Relaxed structures: GaAs

In GaAs, one Ga atom in 24 was replaced by Al, Sc or Pb. All runs used one cell of 48 atoms, in which the atoms and the lattice relaxed.

Al substituting for Ga in GaAs (P63mc), 1 in 24, relaxed in PBEsol:
{"group": "R3", "cell": {"a": 13.814, "c": 19.724}, "sites": [["Al", "3a", 0, 0, 0.3341], ["As", "3a", 0, 0, 0.1258], ["As", "3a", 0, 0, 0.4589], ["As", "3a", 0, 0, 0.7924], ["As", "9b", 0, 0.8331, 0.2922], ["As", "9b", 0, 0.3334, 0.959], ["As", "9b", 0, 0.5001, 0.1257], ["As", "9b", 0.0001, 0.5, 0.459], ["As", "9b", 0.0001, 0.8335, 0.6257], ["As", "9b", 0.1666, 0.1665, 0.959], ["As", "9b", 0.1667, 0.8333, 0.1256], ["Ga", "3a", 0, 0, 0.0011], ["Ga", "3a", 0, 0, 0.6677], ["Ga", "9b", 0, 0.3333, 0.501], ["Ga", "9b", 0, 0.8331, 0.1676], ["Ga", "9b", 0.0002, 0.5002, 0.6676], ["Ga", "9b", 0.1666, 0.1666, 0.5011], ["Ga", "9b", 0.1666, 0.3334, 0.6677], ["Ga", "9b", 0.1667, 0.1667, 0.8344], ["Ga", "9b", 0.1667, 0.8331, 0.3343]]}

Sc substituting for Ga in GaAs (P63mc), 1 in 24, relaxed in PBEsol:
{"group": "R3", "cell": {"a": 13.866, "c": 19.771}, "sites": [["As", "3a", 0, 0, 0.1275], ["As", "3a", 0, 0, 0.4625], ["As", "3a", 0, 0, 0.7924], ["As", "9b", 0, 0.5003, 0.1262], ["As", "9b", 0.0002, 0.334, 0.9589], ["As", "9b", 0.0002, 0.8236, 0.29], ["As", "9b", 0.0011, 0.5, 0.4587], ["As", "9b", 0.0015, 0.835, 0.6265], ["As", "9b", 0.1658, 0.164, 0.9594], ["As", "9b", 0.167, 0.3344, 0.1249], ["Ga", "3a", 0, 0, 0.0027], ["Ga", "3a", 0, 0, 0.6678], ["Ga", "9b", 0.0002, 0.8307, 0.1664], ["Ga", "9b", 0.0003, 0.3335, 0.1676], ["Ga", "9b", 0.0033, 0.5019, 0.667], ["Ga", "9b", 0.166, 0.3334, 0.6677], ["Ga", "9b", 0.1663, 0.1661, 0.8347], ["Ga", "9b", 0.1663, 0.6667, 0.169], ["Ga", "9b", 0.1678, 0.8312, 0.3349], ["Sc", "3a", 0, 0, 0.3316]]}

Pb substituting for Ga in GaAs (P63mc), 1 in 24, spin-polarized, relaxed in PBEsol:
{"group": "R3", "cell": {"a": 13.92, "c": 19.824}, "sites": [["As", "3a", 0, 0, 0.1269], ["As", "3a", 0, 0, 0.4703], ["As", "3a", 0, 0, 0.7923], ["As", "9b", 0.0005, 0.8162, 0.2878], ["As", "9b", 0.0005, 0.3335, 0.2921], ["As", "9b", 0.0013, 0.5001, 0.4587], ["As", "9b", 0.0015, 0.8345, 0.627], ["As", "9b", 0.1661, 0.1643, 0.9593], ["As", "9b", 0.1666, 0.3345, 0.1246], ["As", "9b", 0.1666, 0.3335, 0.46], ["Ga", "3a", 0, 0, 0.0017], ["Ga", "3a", 0, 0, 0.6674], ["Ga", "9b", 0.0002, 0.3331, 0.1675], ["Ga", "9b", 0.0002, 0.8311, 0.1643], ["Ga", "9b", 0.0046, 0.5015, 0.6671], ["Ga", "9b", 0.1638, 0.6668, 0.1697], ["Ga", "9b", 0.1661, 0.166, 0.8345], ["Ga", "9b", 0.1663, 0.3335, 0.6678], ["Ga", "9b", 0.1682, 0.3379, 0.3357], ["Pb", "3a", 0, 0, 0.333]]}
